Relaxed structures: Nb2RuCo3

In Nb2RuCo3, one Ru atom in 6 was replaced by Pd or Ir. All runs used one cell of 36 atoms, in which the atoms and the lattice relaxed.

Nb2RuCo3 (P63/mmc), spin-polarized, relaxed in r2SCAN+rVV10:
{"group": "P6_3/mmc", "cell": {"a": 4.755, "c": 8.201}, "sites": [["Co", "6h", 0.1718, 0.3436, 0.25], ["Nb", "4f", "1/3", "2/3", 0.5681], ["Ru", "2a", 0, 0, 0]]}

Pd substituting for Ru in Nb2RuCo3 (P63/mmc), 1 in 6, spin-polarized, relaxed in r2SCAN:
{"group": "P-31m", "cell": {"a": 8.245, "c": 8.316}, "sites": [["Co", "6k", 0, 0.1722, 0.7495], ["Co", "12l", 0.162, 0.4957, 0.7495], ["Nb", "6k", 0, 0.3338, 0.4316], ["Nb", "6k", 0, 0.3383, 0.0722], ["Pd", "1a", 0, 0, 0], ["Ru", "1b", 0, 0, 0.5], ["Ru", "2c", "1/3", "2/3", 0], ["Ru", "2d", "1/3", "2/3", 0.5]]}

Pd substituting for Ru in Nb2RuCo3 (P63/mmc), 1 in 6, spin-polarized, relaxed in PBEsol:
{"group": "P-31m", "cell": {"a": 8.245, "c": 7.938}, "sites": [["Co", "6k", 0, 0.172, 0.7459], ["Co", "12l", 0.1618, 0.4956, 0.7504], ["Nb", "6k", 0, 0.3342, 0.4306], ["Nb", "6k", 0, 0.3345, 0.0757], ["Pd", "1a", 0, 0, 0], ["Ru", "1b", 0, 0, 0.5], ["Ru", "2c", "1/3", "2/3", 0], ["Ru", "2d", "1/3", "2/3", 0.5]]}

Pd substituting for Ru in Nb2RuCo3 (P63/mmc), 1 in 6, spin-polarized, relaxed in r2SCAN+rVV10:
{"group": "P-31m", "cell": {"a": 8.227, "c": 8.273}, "sites": [["Co", "6k", 0, 0.1724, 0.7495], ["Co", "12l", 0.1619, 0.4956, 0.7496], ["Nb", "6k", 0, 0.3339, 0.432], ["Nb", "6k", 0, 0.338, 0.0718], ["Pd", "1a", 0, 0, 0], ["Ru", "1b", 0, 0, 0.5], ["Ru", "2c", "1/3", "2/3", 0], ["Ru", "2d", "1/3", "2/3", 0.5]]}

Ir substituting for Ru in Nb2RuCo3 (P63/mmc), 1 in 6, spin-polarized, relaxed in r2SCAN:
{"group": "P-31m", "cell": {"a": 8.25, "c": 8.269}, "sites": [["Co", "6k", 0, 0.1721, 0.7494], ["Co", "12l", 0.1617, 0.4955, 0.75], ["Ir", "1a", 0, 0, 0], ["Nb", "6k", 0, 0.3336, 0.4321], ["Nb", "6k", 0, 0.3339, 0.0699], ["Ru", "1b", 0, 0, 0.5], ["Ru", "2c", "1/3", "2/3", 0], ["Ru", "2d", "1/3", "2/3", 0.5]]}

Ir substituting for Ru in Nb2RuCo3 (P63/mmc), 1 in 6, spin-polarized, relaxed in PBEsol:
{"group": "P-31m", "cell": {"a": 8.238, "c": 7.949}, "sites": [["Co", "6k", 0, 0.1718, 0.7487], ["Co", "12l", 0.1619, 0.4956, 0.75], ["Ir", "1a", 0, 0, 0], ["Nb", "6k", 0, 0.3334, 0.428], ["Nb", "6k", 0, 0.3334, 0.0735], ["Ru", "1b", 0, 0, 0.5], ["Ru", "2c", "1/3", "2/3", 0], ["Ru", "2d", "1/3", "2/3", 0.5]]}

Ir substituting for Ru in Nb2RuCo3 (P63/mmc), 1 in 6, spin-polarized, relaxed in r2SCAN+rVV10:
{"group": "P-31m", "cell": {"a": 8.234, "c": 8.223}, "sites": [["Co", "6k", 0, 0.1723, 0.2506], ["Co", "12l", 0.1616, 0.4954, 0.2501], ["Ir", "1a", 0, 0, 0], ["Nb", "6k", 0, 0.3335, 0.5676], ["Nb", "6k", 0, 0.3338, 0.9304], ["Ru", "1b", 0, 0, 0.5], ["Ru", "2c", "1/3", "2/3", 0], ["Ru", "2d", "1/3", "2/3", 0.5]]}
